Relaxed structures: AlGa3P2As2

In AlGa3P2As2 at 4 GPa, every P atom was replaced by N or Sb. Each began in the structure of AlGa3P2As2, and the atoms and the lattice relaxed at 4 GPa within its symmetry.

AlGa3P2As2 (P3m1), at 4 GPa, relaxed in r2SCAN+D3(BJ) (VASP):
{"group": "P3m1", "cell": {"a": 3.846, "c": 12.699}, "sites": [["Al", "1b", "1/3", "2/3", 0.9925], ["As", "1b", "1/3", "2/3", 0.1828], ["As", "1c", "2/3", "1/3", 0.4399], ["Ga", "1b", "1/3", "2/3", 0.5074], ["Ga", "1c", "2/3", "1/3", 0.2507], ["Ga", "1c", "2/3", "1/3", 0.7502], ["P", "1b", "1/3", "2/3", 0.6905], ["P", "1c", "2/3", "1/3", 0.934]]}

AlGa3N2As2 (P3m1), at 4 GPa, relaxed in r2SCAN (our DFT code):
{"group": "P3m1", "cell": {"a": 3.536, "c": 11.662}, "sites": [["Al", "1b", "1/3", "2/3", 0.951], ["As", "1b", "1/3", "2/3", 0.1603], ["As", "1c", "2/3", "1/3", 0.455], ["Ga", "1b", "1/3", "2/3", 0.5463], ["Ga", "1c", "2/3", "1/3", 0.2511], ["Ga", "1c", "2/3", "1/3", 0.7525], ["N", "1b", "1/3", "2/3", 0.7137], ["N", "1c", "2/3", "1/3", 0.9181]]}

AlGa3N2As2 (P3m1), at 4 GPa, relaxed in PBEsol (our DFT code):
{"group": "P3m1", "cell": {"a": 3.524, "c": 11.678}, "sites": [["Al", "1b", "1/3", "2/3", 0.949], ["As", "1b", "1/3", "2/3", 0.1589], ["As", "1c", "2/3", "1/3", 0.455], ["Ga", "1b", "1/3", "2/3", 0.5481], ["Ga", "1c", "2/3", "1/3", 0.2518], ["Ga", "1c", "2/3", "1/3", 0.7522], ["N", "1b", "1/3", "2/3", 0.715], ["N", "1c", "2/3", "1/3", 0.9181]]}

AlGa3N2As2 (P3m1), at 4 GPa, relaxed in r2SCAN+D3(BJ) (VASP):
{"group": "P3m1", "cell": {"a": 3.524, "c": 11.629}, "sites": [["Al", "1b", "1/3", "2/3", 0.9509], ["As", "1b", "1/3", "2/3", 0.1599], ["As", "1c", "2/3", "1/3", 0.4548], ["Ga", "1b", "1/3", "2/3", 0.5462], ["Ga", "1c", "2/3", "1/3", 0.2511], ["Ga", "1c", "2/3", "1/3", 0.7524], ["N", "1b", "1/3", "2/3", 0.714], ["N", "1c", "2/3", "1/3", 0.9187]]}

AlGa3Sb2As2 (P3m1), at 4 GPa, relaxed in r2SCAN (our DFT code):
{"group": "P3m1", "cell": {"a": 4.088, "c": 13.517}, "sites": [["Al", "1b", "1/3", "2/3", 0.0152], ["As", "1b", "1/3", "2/3", 0.1947], ["As", "1c", "2/3", "1/3", 0.4308], ["Ga", "1b", "1/3", "2/3", 0.4861], ["Ga", "1c", "2/3", "1/3", 0.2508], ["Ga", "1c", "2/3", "1/3", 0.7501], ["Sb", "1b", "1/3", "2/3", 0.679], ["Sb", "1c", "2/3", "1/3", 0.9413]]}

AlGa3Sb2As2 (P3m1), at 4 GPa, relaxed in PBEsol (our DFT code):
{"group": "P3m1", "cell": {"a": 4.076, "c": 13.47}, "sites": [["Al", "1b", "1/3", "2/3", 0.016], ["As", "1b", "1/3", "2/3", 0.1958], ["As", "1c", "2/3", "1/3", 0.4311], ["Ga", "1b", "1/3", "2/3", 0.485], ["Ga", "1c", "2/3", "1/3", 0.2507], ["Ga", "1c", "2/3", "1/3", 0.7501], ["Sb", "1b", "1/3", "2/3", 0.6782], ["Sb", "1c", "2/3", "1/3", 0.941]]}

AlGa3Sb2As2 (P3m1), at 4 GPa, relaxed in r2SCAN+D3(BJ) (VASP):
{"group": "P3m1", "cell": {"a": 4.072, "c": 13.469}, "sites": [["Al", "1b", "1/3", "2/3", 0.0156], ["As", "1b", "1/3", "2/3", 0.1949], ["As", "1c", "2/3", "1/3", 0.4308], ["Ga", "1b", "1/3", "2/3", 0.4859], ["Ga", "1c", "2/3", "1/3", 0.2508], ["Ga", "1c", "2/3", "1/3", 0.7501], ["Sb", "1b", "1/3", "2/3", 0.6788], ["Sb", "1c", "2/3", "1/3", 0.9412]]}
